Relaxed structures: YAlO3

In YAlO3, every Y atom was replaced by Ga or La. Each began in the structure of YAlO3, and the atoms and the lattice relaxed within its symmetry.

LaAlO3 (R-3c), held on the lattice of YAlO3, relaxed in PBEsol (VASP):
{"group": "R-3c", "cell": {"a": 5.257, "c": 12.597}, "sites": [["Al", "6b", 0, 0, 0], ["La", "6a", 0, 0, 0.25], ["O", "18e", 0, 0.4723, 0.75]]}
